Relaxed structures: K2TaNbO6

Biaxial strain was applied to K2TaNbO6 in the (001) plane. Positive strain is tensile. The atoms and the rest of the lattice relaxed, so that the only stress is the imposed one.

K2TaNbO6 (Pm), -3% biaxial strain in the (001) plane, relaxed in PBEsol (VASP):
{"group": "Pm", "cell": {"a": 3.886, "b": 3.86, "c": 8.322, "beta": 90.0}, "sites": [["K", "1b", 0.478, 0.5, 0.2494], ["K", "1b", 0.4787, 0.5, 0.7472], ["Nb", "1a", 0.9789, 0, 0.5077], ["O", "1a", 0.4781, 0, 0.4823], ["O", "1a", 0.4785, 0, 0.9804], ["O", "1a", 0.9784, 0, 0.7304], ["O", "1a", 0.9784, 0, 0.2305], ["O", "1b", 0.9777, 0.5, 0.4798], ["O", "1b", 0.9792, 0.5, 0.9777], ["Ta", "1a", 0.9782, 0, 0.0066]]}

K2TaNbO6 (Pm), -4.5% biaxial strain in the (001) plane, relaxed in PBEsol (VASP):
{"group": "Pm", "cell": {"a": 3.826, "b": 3.801, "c": 9.127, "beta": 90.0}, "sites": [["K", "1b", 0.5209, 0.5, 0.2638], ["K", "1b", 0.5221, 0.5, 0.7611], ["Nb", "1a", 0.0216, 0, 0.5187], ["O", "1a", 0.0216, 0, 0.2155], ["O", "1a", 0.0216, 0, 0.7164], ["O", "1a", 0.5214, 0, 0.4784], ["O", "1a", 0.5219, 0, 0.9752], ["O", "1b", 0.0212, 0.5, 0.4749], ["O", "1b", 0.0223, 0.5, 0.9716], ["Ta", "1a", 0.0216, 0, 0.0162]]}

K2TaNbO6 (Pm), -4.5% biaxial strain in the (001) plane, other dimensions held, relaxed in PBEsol (VASP):
{"group": "Pm", "cell": {"a": 3.826, "b": 3.801, "c": 7.995, "beta": 90.05}, "sites": [["K", "1b", 0.5215, 0.5, 0.7435], ["K", "1b", 0.5216, 0.5, 0.2458], ["Nb", "1a", 0.0212, 0, 0.5037], ["O", "1a", 0.0216, 0, 0.7371], ["O", "1a", 0.0216, 0, 0.2378], ["O", "1a", 0.5215, 0, 0.9812], ["O", "1a", 0.5216, 0, 0.4825], ["O", "1b", 0.0216, 0.5, 0.9778], ["O", "1b", 0.0223, 0.5, 0.4794], ["Ta", "1a", 0.0215, 0, 0.0031]]}
